Relaxed structures: TiMoSi2

Films of TiMoSi2 with (100) faces were cut to different thicknesses. Each has the bulk's composition, and bare surfaces. Indices refer to the conventional cell of the ordered crystal (Imm2). On the hexagonal axes of the simpler crystal in which Ti and Mo aren't told apart, (100) is of the type {11-20}. The in-plane lattice was held at the bulk's, and all atoms relaxed.

The (100) surface of TiMoSi2 (Imm2), 4.6 Å film, relaxed in PBEsol (VASP):
12
Lattice="7.8715 0 0 0 4.7363 0 0 0 16.0803" pbc="T T F"
Si 1.968 0.625 6.518
Si 5.904 0.625 6.518
Ti 0 2.223 6.546
Mo 3.936 2.108 6.652
Mo 0 0.051 8.04
Si 1.965 2.944 8.04
Si 5.906 2.944 8.04
Ti 3.936 4.73 8.04
Mo 3.936 2.108 9.428
Ti 0 2.223 9.534
Si 1.968 0.625 9.562
Si 5.904 0.625 9.562

The (100) surface of TiMoSi2 (Imm2), 6.2 Å film, relaxed in PBEsol (VASP):
16
Lattice="7.8715 0 0 0 4.7363 0 0 0 17.6204" pbc="T T F"
Ti 0 2.191 6.542
Si 1.97 0.599 6.608
Si 5.901 0.599 6.608
Mo 3.936 2.082 6.632
Si 2.007 3.005 7.918
Si 5.864 3.005 7.918
Mo 0 4.671 8.018
Ti 3.936 4.717 8.092
Ti 0 2.349 9.529
Mo 3.936 2.303 9.602
Si 1.929 0.637 9.702
Si 5.943 0.637 9.702
Si 1.966 2.967 11.012
Si 5.906 2.967 11.012
Mo 0 4.45 10.988
Ti 3.936 4.559 11.079

The (100) surface of TiMoSi2 (Imm2), 7.7 Å film, relaxed in PBEsol (VASP):
20
Lattice="7.8715 0 0 0 4.7363 0 0 0 19.1605" pbc="T T F"
Si 1.971 0.603 6.593
Si 5.901 0.603 6.593
Mo 3.936 2.063 6.617
Ti 0 2.187 6.564
Si 2.01 2.966 7.96
Si 5.862 2.966 7.96
Mo 0 4.666 8.043
Ti 3.936 4.693 8.064
Si 1.922 0.617 9.58
Si 5.95 0.617 9.58
Mo 3.936 2.332 9.58
Ti 0 2.371 9.58
Mo 0 4.666 11.117
Ti 3.936 4.693 11.096
Si 2.01 2.966 11.2
Si 5.862 2.966 11.2
Mo 3.936 2.063 12.544
Si 1.971 0.603 12.568
Si 5.901 0.603 12.568
Ti 0 2.187 12.596

The (100) surface of TiMoSi2 (Imm2), 9.2 Å film, relaxed in PBEsol (VASP):
24
Lattice="7.8715 0 0 0 4.7363 0 0 0 20.7006" pbc="T T F"
Si 1.969 0.612 6.597
Si 5.903 0.612 6.597
Mo 3.936 2.076 6.619
Ti 0 2.209 6.561
Si 2.01 2.962 7.954
Si 5.862 2.962 7.954
Mo 0 4.657 8.013
Ti 3.936 4.675 8.061
Si 1.923 0.591 9.599
Si 5.949 0.591 9.599
Ti 0 2.33 9.574
Mo 3.936 2.288 9.599
Si 2.013 2.959 11.101
Si 5.858 2.959 11.101
Mo 0 4.656 11.102
Ti 3.936 4.698 11.127
Ti 0 2.307 12.64
Si 1.926 0.594 12.747
Si 5.945 0.594 12.747
Mo 3.936 2.289 12.687
Si 1.967 2.98 14.103
Si 5.905 2.98 14.103
Mo 0 4.444 14.082
Ti 3.936 4.577 14.139
